Relaxed structures from a DFT study of Al on Ca's site in CaF2 (Fm-3m)

They can include metastable forms and reference structures, such as a clean host or a free molecule. Learned potentials proposed many of the starting structures, and made any amorphous part.

A periodic cell (1 Al, 19 Ca and 40 F atoms, atomic moments summing to 0.5 μB), relaxed in r2SCAN:
60
Lattice="-2.7192 5.4383 8.1575 8.1575 5.4383 2.7192 -8.1575 5.4383 -2.7192" pbc="T T T"
F -4.184 4.055 -1.328
F -4.048 6.763 -1.347
F -6.679 6.931 -1.214
Ca -2.749 2.718 -0.019
Ca -0.012 5.446 0.01
Ca -5.47 5.453 0.01
Ca -2.765 8.107 0.016
Al -0.268 10.61 0.271
F 1.076 9.654 1.255
F -1.363 3.971 1.361
F -4.094 4.075 1.397
F 1.366 4.156 1.373
F -6.813 6.771 1.432
F -4.104 6.783 1.356
F -1.39 6.764 1.361
F 4.008 6.777 1.384
F 1.329 6.87 1.378
F -4.061 9.508 1.38
F -1.34 9.501 1.356
Ca 0.036 2.715 2.728
Ca -2.729 5.399 2.728
Ca 2.725 5.437 2.741
Ca -5.44 8.142 2.751
Ca -0.019 8.091 2.783
Ca -2.754 10.85 2.78
F -1.354 4.067 4.046
F 6.911 6.501 3.966
F -4.08 6.76 4.041
F -1.378 6.757 4.038
F -9.418 9.397 3.989
F 1.357 9.483 4.039
F -1.358 12.229 4.034
F 1.377 4.056 4.092
F 1.381 6.778 4.102
F 4.134 6.795 4.112
F -6.758 9.51 4.109
F -4.073 9.498 4.106
F -1.361 9.496 4.075
F -4.051 12.222 4.101
Ca -2.673 13.594 5.448
Ca -0.005 5.43 5.479
Ca -2.723 8.126 5.48
Ca 2.727 8.148 5.468
Ca -5.439 10.875 5.455
Ca -0.016 10.853 5.45
F -1.174 6.963 6.629
F -4.24 6.937 6.688
F 1.434 6.794 6.823
F 1.357 9.524 6.784
F -4.125 9.592 6.836
F -1.394 9.557 6.819
F -1.366 12.197 6.798
F 1.346 12.233 6.834
F -4.073 12.325 6.802
F 4.071 9.494 6.905
Ca -0.022 13.594 8.143
Ca -0.017 8.142 8.15
Ca 2.711 10.903 8.179
F 1.407 9.496 9.525
F 4.189 9.663 9.801

A periodic cell (1 Al, 19 Ca and 40 F atoms, atomic moments summing to 0.4 μB), relaxed in r2SCAN:
60
Lattice="-2.7192 5.4383 8.1575 8.1575 5.4383 2.7192 -8.1575 5.4383 -2.7192" pbc="T T T"
F -4.164 4.063 -1.316
F -4.054 6.77 -1.347
F -6.674 6.927 -1.189
Ca -2.721 2.706 0.044
Ca -5.466 5.471 0.031
Ca -0.024 5.468 0.03
Ca -2.788 8.112 0.011
Al -0.025 10.33 0.029
F -1.251 9.567 1.249
F 1.194 9.565 1.255
F -4.104 4.08 1.414
F -1.363 4.149 1.407
F 1.354 4.148 1.366
F 4.117 4.064 1.374
F -4.109 6.794 1.37
F 4.006 6.772 1.403
F -1.402 6.855 1.375
F 1.323 6.854 1.407
F -4.039 9.501 1.388
F -6.822 6.785 1.451
Ca -0.007 2.708 2.725
Ca -2.745 10.909 2.745
Ca -2.746 5.426 2.75
Ca 2.698 5.424 2.751
Ca -0.042 8.112 2.794
Ca -5.462 8.157 2.75
F -4.103 6.784 4.048
F -1.398 9.501 4.046
F 1.335 9.503 4.045
F 1.362 4.081 4.111
F -1.399 6.769 4.059
F 1.317 6.794 4.115
F 3.994 6.785 4.107
F -6.886 9.502 4.109
F -4.128 9.519 4.106
F -4.083 12.233 4.1
F -1.369 4.062 4.169
F -9.675 9.566 4.249
F -1.367 12.21 4.157
F 6.633 6.928 4.258
Ca -2.725 13.548 5.424
Ca -0.021 5.471 5.472
Ca -2.759 8.145 5.49
Ca 2.696 8.157 5.467
Ca -5.465 10.862 5.463
Ca -0.021 10.863 5.464
F -4.249 6.923 6.69
F -1.245 6.926 6.68
F 1.397 6.787 6.827
F 1.339 9.519 6.801
F -4.121 9.583 6.848
F -1.404 9.585 6.809
F 1.342 12.23 6.848
F -4.089 12.289 6.807
F -1.365 12.291 6.841
F 4.058 9.503 6.892
Ca -0.047 8.145 8.171
Ca 2.7 10.909 8.185
Ca 0.02 13.551 8.203
F 4.198 9.563 9.68

A periodic cell (20 Ca and 40 F atoms), relaxed in HSE06:
60
Lattice="-2.7192 5.4383 8.1575 8.1575 5.4383 2.7192 -8.1575 5.4383 -2.7192" pbc="T T T"
F -4.079 4.079 -1.36
F -6.798 6.798 -1.36
F -4.079 6.798 -1.36
Ca 0 0 0
Ca -2.719 2.719 0
Ca -5.438 5.438 0
Ca 0 5.438 0
Ca -2.719 8.158 0
F -4.079 4.079 1.36
F -1.36 4.079 1.36
F 1.36 4.079 1.36
F 4.079 4.079 1.36
F -6.798 6.798 1.36
F -4.079 6.798 1.36
F -1.36 6.798 1.36
F 1.36 6.798 1.36
F 4.079 6.798 1.36
F -4.079 9.517 1.36
F -1.36 9.517 1.36
F 1.36 9.517 1.36
Ca 0 2.719 2.719
Ca -2.719 5.438 2.719
Ca 2.719 5.438 2.719
Ca -5.438 8.158 2.719
Ca 0 8.158 2.719
Ca -2.719 10.877 2.719
F -1.36 4.079 4.079
F 1.36 4.079 4.079
F -4.079 6.798 4.079
F -1.36 6.798 4.079
F 1.36 6.798 4.079
F 4.079 6.798 4.079
F 6.798 6.798 4.079
F -9.517 9.517 4.079
F -6.798 9.517 4.079
F -4.079 9.517 4.079
F -1.36 9.517 4.079
F 1.36 9.517 4.079
F -4.079 12.236 4.079
F -1.36 12.236 4.079
Ca 0 5.438 5.438
Ca -2.719 8.158 5.438
Ca 2.719 8.158 5.438
Ca -5.438 10.877 5.438
Ca 0 10.877 5.438
Ca -2.719 13.596 5.438
F -4.079 6.798 6.798
F -1.36 6.798 6.798
F 1.36 6.798 6.798
F -4.079 9.517 6.798
F -1.36 9.517 6.798
F 1.36 9.517 6.798
F 4.079 9.517 6.798
F -4.079 12.236 6.798
F -1.36 12.236 6.798
F 1.36 12.236 6.798
Ca 0 8.158 8.158
Ca 2.719 10.877 8.158
Ca 0 13.596 8.158
F 4.079 9.517 9.517

A periodic cell (1 Al, 19 Ca and 40 F atoms, charge +1), relaxed in HSE06:
60
Lattice="-2.7192 5.4383 8.1575 8.1575 5.4383 2.7192 -8.1575 5.4383 -2.7192" pbc="T T T"
F -7.113 6.462 -1.719
F -4.244 6.79 -1.356
F -4.033 4.065 -1.333
Ca -2.79 8.094 -0.076
Ca -5.429 5.37 0.019
Ca 0.001 5.441 0.004
Ca -2.699 2.731 0.087
Al 0.033 10.844 0.055
F -1.035 9.875 1.03
F -6.793 6.826 1.212
F 1.319 3.916 1.348
F 3.999 4.075 1.342
F -1.341 6.978 1.319
F -4.072 4.069 1.363
F -1.366 4.215 1.428
F 1.435 6.689 1.373
F -4.094 6.772 1.408
F 1.436 9.424 1.391
F -3.935 9.487 1.366
Ca 2.755 5.391 2.736
Ca 0.074 8.136 2.706
Ca -5.436 8.158 2.725
Ca -2.736 10.95 2.73
Ca -0.074 2.786 2.792
Ca -2.733 5.486 2.756
F -1.357 9.524 3.915
F -1.339 6.807 3.997
F 1.406 4.103 4.098
F 1.368 6.81 4.074
F 4.041 6.78 4.07
F -6.949 9.491 4.08
F -4.121 9.539 4.069
F 1.354 9.53 4.098
F -4.083 12.243 4.085
F -1.354 4.087 4.243
F -4.079 6.825 4.238
F 6.714 6.952 4.237
F -1.376 12.244 4.155
F -9.885 9.906 4.382
Ca 0.015 5.521 5.435
Ca -2.637 8.217 5.375
Ca 2.723 8.156 5.439
Ca -5.474 10.823 5.428
Ca 0.018 10.928 5.402
Ca -2.799 13.573 5.449
F -1.228 6.995 6.631
F 4.093 9.534 6.746
F -1.355 9.675 6.732
F 1.415 6.782 6.813
F -4.046 9.313 6.816
F 1.358 9.513 6.782
F -4.145 12.072 6.796
F 1.374 12.215 6.757
F -1.374 12.43 6.844
F -3.712 6.379 7.19
Ca -0.009 8.188 8.078
Ca 2.725 10.794 8.15
Ca 0.072 13.537 8.232
F 3.906 9.307 9.396
F 1.536 12.231 9.516

A periodic cell (1 Al, 19 Ca and 40 F atoms, net moment 1 μB), relaxed in HSE06:
60
Lattice="-2.7192 5.4383 8.1575 8.1575 5.4383 2.7192 -8.1575 5.4383 -2.7192" pbc="T T T"
F -6.911 6.747 -1.469
F -4.117 6.818 -1.32
Al 0.029 0.557 0.025
Ca -2.737 2.772 0.003
Ca -5.41 5.402 0.029
Ca 0.03 5.406 0.024
Ca -2.666 8.174 0.042
F -6.771 6.815 1.313
F -1.352 4.022 1.368
F 1.372 4.018 1.404
F -4.058 4.081 1.36
F 4.054 4.111 1.4
F -1.306 6.727 1.405
F 1.41 6.724 1.359
F -4.049 6.796 1.416
F -4.116 9.532 1.384
F -1.476 9.385 1.538
F 1.547 9.379 1.533
Ca -2.693 5.452 2.746
Ca 2.75 5.45 2.746
Ca -5.408 8.157 2.743
Ca 0.046 8.174 2.718
Ca -2.694 10.84 2.74
Ca 0.009 2.77 2.791
F -9.34 9.381 3.946
F -1.347 4.109 4.048
F 6.962 6.751 3.959
F -1.347 12.254 4.035
F 1.365 4.083 4.111
F 1.42 6.798 4.102
F 4.178 6.813 4.099
F -6.701 9.532 4.102
F -4.026 9.523 4.094
F -4.081 12.235 4.103
F -4.048 6.814 4.173
F -1.315 6.816 4.171
F -1.315 9.546 4.157
F 1.388 9.533 4.17
Ca -2.672 8.207 5.415
Ca 0.034 5.401 5.465
Ca 2.748 8.158 5.462
Ca -5.413 10.89 5.46
Ca 0.032 10.891 5.459
Ca -2.707 13.613 5.487
F 1.319 6.813 6.824
F -6.714 9.547 6.805
F -4.032 9.458 6.801
F -1.309 9.458 6.836
F 1.397 9.521 6.845
F 4.108 9.531 6.754
F -4.071 12.164 6.847
F -1.356 12.163 6.8
F 1.388 12.235 6.79
F -3.907 6.748 6.956
F -1.465 6.749 6.965
Ca 0.078 8.208 8.201
Ca 2.751 10.839 8.176
Ca 0.004 13.612 8.162
F 3.952 9.381 9.393
F 1.456 12.256 9.525

A periodic cell (1 Al, 19 Ca and 40 F atoms, charge -1), relaxed in HSE06:
60
Lattice="-2.7192 5.4383 8.1575 8.1575 5.4383 2.7192 -8.1575 5.4383 -2.7192" pbc="T T T"
F -6.64 6.946 -1.197
Ca -2.711 2.723 0.003
Ca -5.435 5.446 0.005
Ca 0.007 5.45 0.005
Ca -2.719 8.162 0.001
F -1.357 4.115 1.342
F -4.078 6.809 1.349
F -1.363 6.789 1.337
F -4.077 4.08 1.357
F 1.345 4.123 1.366
F 4.059 4.088 1.377
F -6.796 6.793 1.434
F 1.342 6.785 1.37
F 4.045 6.794 1.381
F -4.117 9.527 1.362
F -1.458 9.431 1.455
F 1.486 9.408 1.492
Ca 0.003 2.716 2.721
Ca -2.712 5.444 2.701
Ca 2.699 5.443 2.724
Ca -5.435 8.162 2.726
Ca 0 8.172 2.724
Ca -2.712 10.884 2.722
F -1.364 4.093 4.046
F -4.071 6.796 4.041
F -1.368 6.795 4.031
F -9.419 9.436 3.989
F 1.351 4.079 4.089
F 1.343 6.805 4.09
F 4.026 6.798 4.082
F -6.753 9.529 4.087
F -4.057 9.517 4.079
F -1.344 9.531 4.12
F 1.361 9.526 4.138
F -4.05 12.244 4.077
F -1.34 12.232 4.134
F 6.665 6.924 4.211
Ca 0.006 5.447 5.444
Ca -2.7 8.16 5.443
Ca 2.723 8.163 5.447
Ca -5.403 10.881 5.444
Ca -2.696 13.601 5.436
Ca 0.005 10.882 5.473
F -4.173 6.894 6.697
F -1.223 6.92 6.672
F 1.421 6.796 6.808
F -6.743 9.529 6.793
F -4.046 9.545 6.797
F 1.371 9.522 6.825
F 4.086 9.525 6.777
F -1.349 9.551 6.826
F -6.728 12.228 6.79
F -4.043 12.239 6.791
F -1.344 12.23 6.829
F 1.373 12.246 6.833
Ca 0.004 8.152 8.174
Ca 2.721 10.887 8.162
Ca 0.006 13.611 8.178
F 4.023 9.466 9.455
Al 5.395 10.83 10.825

A periodic cell (20 Ca and 40 F atoms), relaxed in DD-RSH-CAM:
60
Lattice="-2.7192 5.4383 8.1575 8.1575 5.4383 2.7192 -8.1575 5.4383 -2.7192" pbc="T T T"
F -4.079 4.079 -1.36
F -6.798 6.798 -1.36
F -4.079 6.798 -1.36
Ca 0 0 0
Ca -2.719 2.719 0
Ca -5.438 5.438 0
Ca 0 5.438 0
Ca -2.719 8.158 0
F -4.079 4.079 1.36
F -1.36 4.079 1.36
F 1.36 4.079 1.36
F 4.079 4.079 1.36
F -6.798 6.798 1.36
F -4.079 6.798 1.36
F -1.36 6.798 1.36
F 1.36 6.798 1.36
F 4.079 6.798 1.36
F -4.079 9.517 1.36
F -1.36 9.517 1.36
F 1.36 9.517 1.36
Ca 0 2.719 2.719
Ca -2.719 5.438 2.719
Ca 2.719 5.438 2.719
Ca -5.438 8.158 2.719
Ca 0 8.158 2.719
Ca -2.719 10.877 2.719
F -1.36 4.079 4.079
F 1.36 4.079 4.079
F -4.079 6.798 4.079
F -1.36 6.798 4.079
F 1.36 6.798 4.079
F 4.079 6.798 4.079
F 6.798 6.798 4.079
F -9.517 9.517 4.079
F -6.798 9.517 4.079
F -4.079 9.517 4.079
F -1.36 9.517 4.079
F 1.36 9.517 4.079
F -4.079 12.236 4.079
F -1.36 12.236 4.079
Ca 0 5.438 5.438
Ca -2.719 8.158 5.438
Ca 2.719 8.158 5.438
Ca -5.438 10.877 5.438
Ca 0 10.877 5.438
Ca -2.719 13.596 5.438
F -4.079 6.798 6.798
F -1.36 6.798 6.798
F 1.36 6.798 6.798
F -4.079 9.517 6.798
F -1.36 9.517 6.798
F 1.36 9.517 6.798
F 4.079 9.517 6.798
F -4.079 12.236 6.798
F -1.36 12.236 6.798
F 1.36 12.236 6.798
Ca 0 8.158 8.158
Ca 2.719 10.877 8.158
Ca 0 13.596 8.158
F 4.079 9.517 9.517

A periodic cell (1 Al, 19 Ca and 40 F atoms, charge +1), relaxed in DD-RSH-CAM:
60
Lattice="-2.7192 5.4383 8.1575 8.1575 5.4383 2.7192 -8.1575 5.4383 -2.7192" pbc="T T T"
F -7.131 6.44 -1.741
F -4.251 6.788 -1.354
F -4.023 4.063 -1.332
Ca -2.801 8.078 -0.08
Ca -5.43 5.363 0.017
Ca 0.003 5.444 0.006
Ca -2.701 2.735 0.093
Al 0.037 10.841 0.053
F -1.009 9.896 1.017
F -6.801 6.824 1.215
F 1.315 3.911 1.345
F 3.996 4.076 1.342
F -1.338 6.985 1.312
F -4.077 4.07 1.362
F -1.367 4.23 1.428
F 1.438 6.677 1.378
F -4.101 6.768 1.414
F 1.464 9.398 1.41
F -3.938 9.487 1.358
Ca 2.756 5.394 2.736
Ca 0.081 8.136 2.705
Ca -5.437 8.159 2.722
Ca -2.738 10.954 2.729
Ca -0.082 2.799 2.798
Ca -2.731 5.482 2.756
F -1.357 9.528 3.908
F -1.337 6.807 3.989
F 1.412 4.105 4.1
F 1.365 6.809 4.077
F 4.032 6.78 4.073
F -6.944 9.49 4.088
F -4.129 9.542 4.064
F 1.358 9.531 4.103
F -4.081 12.241 4.081
F -1.354 4.09 4.248
F -4.072 6.825 4.233
F -1.374 12.242 4.163
F 6.683 6.986 4.272
F -9.904 9.921 4.399
Ca 0.02 5.521 5.431
Ca -2.628 8.233 5.362
Ca 2.721 8.157 5.441
Ca -5.478 10.827 5.43
Ca 0.018 10.921 5.403
Ca -2.797 13.565 5.444
F -1.204 7.02 6.598
F 4.091 9.535 6.746
F -1.356 9.684 6.732
F 1.418 6.779 6.81
F -4.039 9.31 6.817
F 1.361 9.513 6.785
F -4.146 12.065 6.795
F 1.375 12.216 6.75
F -1.378 12.434 6.851
F -3.695 6.36 7.217
Ca -0.006 8.193 8.076
Ca 2.717 10.792 8.143
Ca 0.076 13.525 8.242
F 3.879 9.284 9.374
F 1.542 12.229 9.515

A periodic cell (1 Al, 19 Ca and 40 F atoms, net moment 1 μB), relaxed in DD-RSH-CAM:
60
Lattice="-2.7192 5.4383 8.1575 8.1575 5.4383 2.7192 -8.1575 5.4383 -2.7192" pbc="T T T"
F -6.933 6.772 -1.491
F -4.129 6.82 -1.313
Al 0.029 0.649 0.024
Ca -2.746 2.783 0.003
Ca -5.409 5.395 0.037
Ca 0.03 5.406 0.023
Ca -2.67 8.165 0.042
F -6.772 6.816 1.306
F -1.353 4.018 1.362
F 1.367 4.016 1.406
F -4.062 4.085 1.354
F 4.043 4.12 1.402
F -1.3 6.712 1.409
F 1.414 6.71 1.353
F -4.05 6.796 1.42
F -4.132 9.535 1.379
F -1.523 9.332 1.584
F 1.59 9.331 1.577
Ca -2.691 5.453 2.744
Ca 2.751 5.453 2.743
Ca -5.408 8.162 2.743
Ca 0.048 8.165 2.722
Ca -2.705 10.833 2.743
Ca 0.007 2.782 2.799
F 6.983 6.773 3.938
F -9.295 9.332 3.901
F -1.349 4.12 4.037
F -1.353 12.258 4.022
F 1.36 4.085 4.114
F 1.426 6.796 4.103
F 4.186 6.816 4.1
F -6.686 9.535 4.106
F -4.021 9.524 4.092
F -4.086 12.235 4.103
F -4.047 6.816 4.18
F -1.308 6.819 4.182
F 1.385 9.536 4.185
F -1.312 9.557 4.167
Ca -2.669 8.22 5.406
Ca 0.043 5.395 5.463
Ca 2.748 8.162 5.462
Ca -5.411 10.891 5.462
Ca 0.028 10.891 5.461
Ca -2.708 13.603 5.483
F 4.112 9.535 6.74
F 1.311 6.816 6.825
F -4.028 9.455 6.799
F -1.307 9.455 6.843
F -6.703 9.558 6.803
F -1.361 12.15 6.796
F 1.389 12.234 6.785
F 1.4 9.523 6.851
F -4.075 12.149 6.852
F -3.886 6.772 6.977
F -1.486 6.774 6.986
Ca 0.086 8.221 8.204
Ca 2.749 10.833 8.167
Ca 0.008 13.603 8.163
F 3.907 9.331 9.348
F 1.469 12.259 9.518

A periodic cell (1 Al, 19 Ca and 40 F atoms, charge -1), relaxed in DD-RSH-CAM:
60
Lattice="-2.7192 5.4383 8.1575 8.1575 5.4383 2.7192 -8.1575 5.4383 -2.7192" pbc="T T T"
F -6.613 6.972 -1.171
Ca -2.716 2.725 0.005
Ca -5.435 5.444 0.005
Ca 0.01 5.449 0.006
Ca -2.721 8.158 0.002
F -1.359 4.122 1.34
F -1.365 6.783 1.336
F -4.077 4.084 1.359
F 1.346 4.127 1.368
F 4.059 4.087 1.376
F -6.795 6.795 1.439
F -4.079 6.805 1.35
F 1.341 6.777 1.373
F 4.041 6.794 1.38
F -4.121 9.525 1.364
F -1.48 9.41 1.473
F 1.507 9.382 1.514
Ca 0.003 2.718 2.72
Ca -2.711 5.443 2.702
Ca 2.7 5.443 2.723
Ca -5.435 8.163 2.726
Ca 0.002 8.167 2.727
Ca -2.714 10.886 2.725
F -1.364 4.088 4.041
F -4.073 6.796 4.035
F -1.369 6.796 4.026
F -9.4 9.416 3.968
F 1.35 4.08 4.089
F 1.344 6.804 4.09
F 4.02 6.796 4.083
F -6.749 9.527 4.085
F -4.058 9.521 4.078
F -1.344 9.53 4.123
F 1.362 9.525 4.145
F -4.05 12.245 4.079
F -1.338 12.233 4.14
F 6.639 6.948 4.234
Ca 0.009 5.448 5.439
Ca -2.701 8.164 5.44
Ca 2.724 8.162 5.443
Ca -5.406 10.882 5.444
Ca -2.697 13.598 5.436
Ca 0.007 10.88 5.473
F -1.2 6.944 6.645
F -4.195 6.913 6.675
F 1.427 6.798 6.806
F -6.737 9.529 6.794
F 1.374 9.521 6.826
F 4.084 9.524 6.775
F -4.047 9.552 6.795
F -1.347 9.557 6.824
F -6.725 12.231 6.791
F -4.043 12.235 6.79
F -1.341 12.226 6.828
F 1.372 12.246 6.831
Ca 0.004 8.156 8.173
Ca 2.716 10.888 8.16
Ca 0.009 13.607 8.18
F 4.011 9.455 9.442
Al 5.389 10.821 10.819

A periodic cell (1 Al, 19 Ca and 40 F atoms, net moment 1 μB), relaxed in HSE06:
60
Lattice="-2.7192 5.4383 8.1575 8.1575 5.4383 2.7192 -8.1575 5.4383 -2.7192" pbc="T T T"
F -4.171 4.06 -1.315
F -4.048 6.768 -1.347
F -6.665 6.934 -1.182
Ca -2.718 2.702 0.046
Ca -5.465 5.476 0.034
Ca -0.024 5.47 0.03
Ca -2.791 8.107 0.009
Al -0.025 10.32 0.029
F -1.25 9.568 1.247
F 1.193 9.566 1.254
F -4.102 4.079 1.42
F -1.359 4.152 1.41
F 1.357 4.152 1.364
F -4.111 6.794 1.366
F 4.001 6.768 1.404
F -1.404 6.859 1.372
F 1.321 6.857 1.41
F -4.032 9.5 1.387
F -6.822 6.783 1.456
Ca -0.005 2.703 2.723
Ca -5.462 8.158 2.749
Ca -2.748 10.912 2.747
Ca -2.746 5.426 2.75
Ca 2.699 5.424 2.751
Ca -0.044 8.107 2.797
F -4.103 6.783 4.042
F -1.399 9.497 4.041
F 1.334 9.502 4.038
F 1.367 4.08 4.107
F -1.4 6.766 4.054
F 1.312 6.794 4.116
F 3.988 6.782 4.107
F -6.892 9.501 4.11
F -4.135 9.519 4.109
F -4.079 12.234 4.099
F -1.368 4.059 4.175
F -1.367 12.206 4.162
F 6.625 6.936 4.266
F -9.675 9.567 4.251
Ca -2.723 13.543 5.421
Ca -0.019 5.476 5.47
Ca -2.762 8.141 5.492
Ca 2.695 8.157 5.467
Ca -5.465 10.863 5.464
Ca -0.022 10.864 5.464
F -4.257 6.93 6.681
F -1.236 6.934 6.671
F 1.403 6.784 6.827
F 1.336 9.519 6.796
F -1.408 9.59 6.806
F -4.087 12.293 6.805
F -1.362 12.295 6.844
F 4.058 9.501 6.897
F -4.124 9.587 6.852
F 1.344 12.231 6.851
Ca -0.049 8.141 8.169
Ca 2.699 10.914 8.183
Ca 0.024 13.546 8.205
F 1.404 9.499 9.53
F 4.199 9.564 9.681

A periodic cell (1 Al, 19 Ca and 40 F atoms, net moment 1 μB), relaxed in DD-RSH-CAM:
60
Lattice="-2.7192 5.4383 8.1575 8.1575 5.4383 2.7192 -8.1575 5.4383 -2.7192" pbc="T T T"
F -4.182 4.057 -1.308
F -6.62 6.983 -1.137
Ca -2.722 2.712 0.048
Ca -5.463 5.482 0.043
Ca -0.023 5.47 0.03
Ca -2.799 8.095 0.008
Al -0.024 10.228 0.029
F -1.228 9.543 1.225
F 1.171 9.541 1.234
F -4.103 4.081 1.426
F -1.353 4.167 1.414
F 1.361 4.165 1.358
F -4.114 6.791 1.36
F 3.99 6.758 1.408
F -1.406 6.86 1.367
F 1.314 6.86 1.412
F -4.025 9.499 1.386
F -6.825 6.78 1.471
Ca -0.006 2.712 2.727
Ca 2.696 5.424 2.748
Ca -5.462 8.153 2.749
Ca -2.756 10.92 2.748
Ca -2.743 5.424 2.751
Ca -0.046 8.094 2.805
F -4.098 6.78 4.026
F -1.402 6.757 4.043
F -1.406 9.495 4.028
F 1.333 9.499 4.03
F 1.373 4.08 4.108
F 1.307 6.792 4.119
F 3.972 6.779 4.104
F -6.899 9.499 4.111
F -4.139 9.519 4.108
F -4.073 12.23 4.096
F -1.361 4.056 4.188
F -1.365 12.196 4.173
F 6.581 6.984 4.31
F -9.696 9.542 4.272
Ca -2.722 13.532 5.411
Ca -0.01 5.482 5.468
Ca -2.761 8.15 5.488
Ca 2.695 8.153 5.468
Ca -5.464 10.862 5.467
Ca -0.024 10.862 5.465
F -4.303 6.983 6.635
F -1.19 6.984 6.626
F 1.418 6.78 6.831
F 1.335 9.518 6.79
F -1.414 9.604 6.802
F -6.757 12.195 6.809
F -4.082 12.297 6.805
F -1.361 12.298 6.849
F 4.058 9.499 6.905
F -4.128 9.603 6.858
F 1.347 12.229 6.856
Ca -0.045 8.15 8.169
Ca 2.696 10.92 8.172
Ca 0.032 13.533 8.208
F 1.416 9.495 9.524
F 4.22 9.541 9.702

A periodic cell (1 Al, 19 Ca and 40 F atoms, atomic moments summing to 0.5 μB), relaxed in r2SCAN:
60
Lattice="-2.7192 5.4383 8.1575 8.1575 5.4383 2.7192 -8.1575 5.4383 -2.7192" pbc="T T T"
F -4.122 4.097 -1.363
F -6.917 6.683 -1.389
F -4.123 6.825 -1.362
Ca -2.702 2.728 -0.054
Ca -2.699 8.188 -0.051
Ca -5.373 5.464 0.032
Al 0.019 10.898 0.559
F -4.049 4.098 1.336
F -6.767 6.823 1.32
F -4.046 6.817 1.336
F -1.197 9.676 1.333
F 1.243 9.677 1.329
F -1.346 4.053 1.355
F 1.365 4.059 1.373
F 4.046 4.102 1.356
F 4.041 6.817 1.354
F -1.344 6.866 1.358
F 1.368 6.859 1.373
F -3.993 9.536 1.366
Ca -2.691 5.459 2.708
Ca 2.755 5.457 2.714
Ca -5.395 8.175 2.723
Ca 0.025 2.796 2.765
Ca 0.029 8.126 2.767
Ca -2.733 10.891 2.78
F -1.33 4.113 4.041
F -4.037 6.815 4.023
F -1.325 6.798 4.038
F -9.352 9.411 3.972
F -1.319 9.529 4.042
F 1.397 9.539 4.038
F -1.324 12.264 4.044
F 1.408 4.104 4.088
F 6.957 6.682 4.052
F 1.41 6.811 4.083
F 4.167 6.817 4.087
F -6.711 9.536 4.088
F -4.044 9.533 4.092
F -4.037 12.257 4.088
Ca 2.756 8.173 5.447
Ca -5.409 10.899 5.45
Ca 0.015 10.895 5.434
Ca 0.012 5.46 5.479
Ca -2.693 8.147 5.464
Ca -2.704 13.653 5.468
F -4.189 6.94 6.682
F -1.195 6.947 6.691
F 4.115 9.548 6.74
F 1.441 6.814 6.813
F 1.381 9.538 6.77
F -4.071 9.571 6.815
F -1.35 9.579 6.799
F -4.072 12.219 6.816
F -1.349 12.22 6.796
F 1.381 12.256 6.768
Ca 0.022 8.197 8.109
Ca 0.023 13.601 8.109
Ca -2.698 10.899 8.159
Ca 2.762 10.899 8.162
F 3.964 9.42 9.403
